Relaxed structures: FeCo2Pt5Ni2

Films of FeCo2Pt5Ni2 with (110) faces were cut to different thicknesses. Each has the bulk's composition, and bare surfaces. Indices refer to the conventional cell of the ordered crystal (P2/m). The in-plane lattice was held at the bulk's, and all atoms relaxed.

The (110) surface of FeCo2Pt5Ni2 (P2/m), 4.6 Å film, spin-polarized, relaxed in PBEsol:
20
Lattice="10.8406 -0.0003 0 -0.4562 5.2283 0 0 0 17.1174" pbc="T T F"
Ni 1.93 0.126 6.569
Pt 1.861 2.802 6.579
Pt 4.165 0.631 7.366
Pt -0.102 1.249 7.379
Pt 6.356 2.099 7.447
Co 4.096 3.255 7.54
Fe -0.293 3.893 7.478
Co 5.924 4.729 7.609
Pt 8.332 4.981 8.235
Ni 8.696 2.462 8.315
Ni 2.145 1.634 8.802
Pt 2.052 4.343 8.883
Co 4.46 4.595 9.509
Fe 0.293 0.203 9.64
Co 6.745 0.84 9.577
Pt 4.485 1.997 9.67
Pt 0.102 2.847 9.738
Pt 6.676 3.465 9.752
Pt 8.98 1.294 10.539
Ni 8.91 3.97 10.548

The (110) surface of FeCo2Pt5Ni2 (P2/m), 6.9 Å film, spin-polarized, relaxed in PBEsol:
30
Lattice="10.8406 -0.0003 0 -0.4562 5.2283 0 0 0 19.414" pbc="T T F"
Ni 2.1 0.212 6.732
Pt 2.026 2.857 6.693
Pt 6.409 2.106 7.102
Co 6.045 4.742 7.184
Pt -0.009 1.325 7.418
Fe -0.215 3.988 7.456
Pt 4.347 0.614 7.776
Co 4.278 3.306 7.841
Ni 8.674 2.503 8.209
Pt 8.359 5.057 8.169
Ni 2.153 1.59 8.891
Pt 2.057 4.238 8.933
Co 6.56 0.824 9.281
Pt 6.488 3.473 9.322
Fe 0.228 0.117 9.707
Pt 0 2.731 9.707
Pt 4.353 1.988 10.092
Co 4.28 4.638 10.133
Pt 8.783 1.223 10.481
Ni 8.687 3.871 10.523
Pt 2.482 0.404 11.245
Ni 2.166 2.958 11.205
Co 6.563 2.155 11.573
Pt 6.493 4.847 11.638
Fe 0.215 1.474 11.958
Pt 0.009 4.136 11.996
Co 4.795 0.719 12.23
Pt 4.432 3.356 12.312
Ni 9.197 0.021 12.682
Pt 8.814 2.605 12.721

The (110) surface of FeCo2Pt5Ni2 (P2/m), 6.9 Å film, spin-polarized, relaxed in r2SCAN:
30
Lattice="10.9283 0.0136 0 -0.4532 5.2727 0 0 0 19.414" pbc="T T F"
Ni 2.197 0.058 6.665
Pt 2.17 2.744 6.701
Pt 6.511 2.179 7.042
Co 6.2 4.806 7.129
Fe -0.19 3.844 7.336
Pt 0.075 1.188 7.378
Pt 4.41 0.689 7.732
Co 4.376 3.431 7.797
Ni 8.801 2.432 8.126
Pt 8.514 5.006 8.191
Ni 2.152 1.568 8.894
Pt 2.111 4.244 8.923
Co 6.621 0.821 9.257
Pt 6.596 3.458 9.337
Fe 0.23 0.118 9.707
Pt 0.003 2.754 9.707
Pt 4.339 2.064 10.077
Co 4.314 4.701 10.157
Pt 8.825 1.278 10.491
Ni 8.783 3.954 10.52
Pt 2.421 0.516 11.223
Ni 2.134 3.09 11.288
Co 6.559 2.091 11.617
Pt 6.526 4.833 11.682
Pt -0.068 4.321 12.036
Fe 0.197 1.665 12.078
Co 4.735 0.716 12.285
Pt 4.424 3.343 12.372
Ni 9.192 0.191 12.749
Pt 8.765 2.778 12.713

The (110) surface of FeCo2Pt5Ni2 (P2/m), 9.2 Å film, spin-polarized, relaxed in PBEsol:
40
Lattice="10.8406 -0.0003 0 -0.4562 5.2283 0 0 0 21.7107" pbc="T T F"
Ni 2.09 0.229 6.719
Pt 2.023 2.86 6.676
Pt 6.406 2.135 7.081
Co 6.04 4.747 7.192
Pt -0.017 1.339 7.414
Fe -0.221 3.992 7.447
Pt 4.34 0.642 7.766
Co 4.276 3.312 7.879
Ni 8.665 2.486 8.238
Pt 8.367 5.049 8.185
Ni 2.171 1.621 8.883
Pt 2.034 4.255 8.894
Co 6.572 0.818 9.232
Pt 6.497 3.459 9.334
Fe 0.215 0.14 9.704
Pt -0.033 2.748 9.713
Pt 4.407 1.964 10.15
Co 4.292 4.616 10.069
Pt 8.791 1.226 10.543
Ni 8.672 3.87 10.578
Ni 2.169 2.956 11.133
Pt 2.506 0.373 11.168
Co 6.549 2.211 11.641
Pt 6.434 4.862 11.561
Fe 0.241 1.458 12.006
Pt 0.033 4.078 11.998
Pt 4.343 3.368 12.376
Co 4.724 0.781 12.478
Pt 8.806 2.571 12.816
Ni 8.669 5.206 12.828
Pt 2.474 1.777 13.525
Ni 2.176 4.34 13.472
Co 6.564 3.515 13.832
Pt 6.956 0.957 13.944
Pt 0.473 0.26 14.297
Fe 0.221 2.835 14.263
Co 4.8 2.08 14.518
Pt 4.434 4.692 14.629
Ni 9.207 1.369 14.992
Pt 8.818 3.967 15.034

The (110) surface of FeCo2Pt5Ni2 (P2/m), 9.2 Å film, spin-polarized, relaxed in r2SCAN:
40
Lattice="10.9283 0.0136 0 -0.4532 5.2727 0 0 0 21.7107" pbc="T T F"
Ni 2.159 0.106 6.628
Pt 2.179 2.762 6.685
Pt 6.493 2.233 6.997
Co 6.199 4.869 7.109
Fe -0.178 3.907 7.337
Pt 0.054 1.257 7.392
Pt 4.393 0.724 7.682
Co 4.374 3.44 7.815
Ni 8.76 2.442 8.179
Pt 8.518 5.018 8.178
Ni 2.184 1.608 8.903
Pt 2.093 4.3 8.857
Co 6.667 0.866 9.195
Pt 6.567 3.493 9.306
Fe 0.227 0.141 9.731
Pt -0.042 2.803 9.667
Pt 4.423 2.024 10.131
Co 4.345 4.717 10.086
Pt 8.879 1.249 10.537
Ni 8.754 3.903 10.579
Ni 2.183 2.996 11.132
Pt 2.511 0.377 11.174
Co 6.592 2.182 11.625
Pt 6.514 4.875 11.58
Fe 0.234 1.472 11.98
Pt 0.051 4.083 12.044
Pt 4.37 3.406 12.405
Co 4.723 0.761 12.516
Ni 9.206 0.018 12.808
Pt 8.844 2.599 12.853
Pt 2.419 1.881 13.533
Ni 2.177 4.457 13.532
Co 6.563 3.459 13.895
Pt 6.997 0.902 14.029
Pt 0.408 0.356 14.319
Fe 0.186 2.978 14.374
Co 4.738 2.03 14.601
Pt 4.444 4.666 14.714
Pt 8.758 4.137 15.025
Ni 9.231 1.521 15.083
